Relaxed structures: Mg4ZnSe5

In Mg4ZnSe5, every Mg atom was replaced by Ca or Cd. Each began in the structure of Mg4ZnSe5, and the atoms and the lattice relaxed within its symmetry.

Ca4ZnSe5 (R-3m), relaxed in LDA (CP2K):
{"group": "R-3m", "cell": {"a": 4.036, "c": 49.277}, "sites": [["Ca", "6c", 0, 0, 0.1037], ["Ca", "6c", 0, 0, 0.2988], ["Se", "3a", 0, 0, 0], ["Se", "6c", 0, 0, 0.1945], ["Se", "6c", 0, 0, 0.4024], ["Zn", "3b", 0, 0, 0.5]]}

Cd4ZnSe5 (R-3m), unstable to distortion according to a learned potential, relaxed in LDA (CP2K):
{"group": "R-3m", "cell": {"a": 3.9, "c": 48.024}, "sites": [["Cd", "6c", 0, 0, 0.1023], ["Cd", "6c", 0, 0, 0.2992], ["Se", "3a", 0, 0, 0], ["Se", "6c", 0, 0, 0.1963], ["Se", "6c", 0, 0, 0.4015], ["Zn", "3b", 0, 0, 0.5]]}

Cd4ZnSe5 (R-3m), held on the lattice of Mg4ZnSe5, relaxed in r2SCAN (our DFT code):
{"group": "R-3m", "cell": {"a": 3.849, "c": 47.118}, "sites": [["Cd", "6c", 0, 0, 0.1023], ["Cd", "6c", 0, 0, 0.2992], ["Se", "3a", 0, 0, 0], ["Se", "6c", 0, 0, 0.1963], ["Se", "6c", 0, 0, 0.4016], ["Zn", "3b", 0, 0, 0.5]]}

Cd4ZnSe5 (R-3m), held on the lattice of Mg4ZnSe5, relaxed in PBEsol (Quantum ESPRESSO):
{"group": "R-3m", "cell": {"a": 3.829, "c": 46.876}, "sites": [["Cd", "6c", 0, 0, 0.1025], ["Cd", "6c", 0, 0, 0.2992], ["Se", "3a", 0, 0, 0], ["Se", "6c", 0, 0, 0.1961], ["Se", "6c", 0, 0, 0.4016], ["Zn", "3b", 0, 0, 0.5]]}

Cd4ZnSe5 (R-3m), held on the lattice of Mg4ZnSe5, relaxed in LDA (CP2K):
{"group": "R-3m", "cell": {"a": 3.822, "c": 46.764}, "sites": [["Cd", "6c", 0, 0, 0.1024], ["Cd", "6c", 0, 0, 0.2992], ["Se", "3a", 0, 0, 0], ["Se", "6c", 0, 0, 0.1962], ["Se", "6c", 0, 0, 0.4016], ["Zn", "3b", 0, 0, 0.5]]}
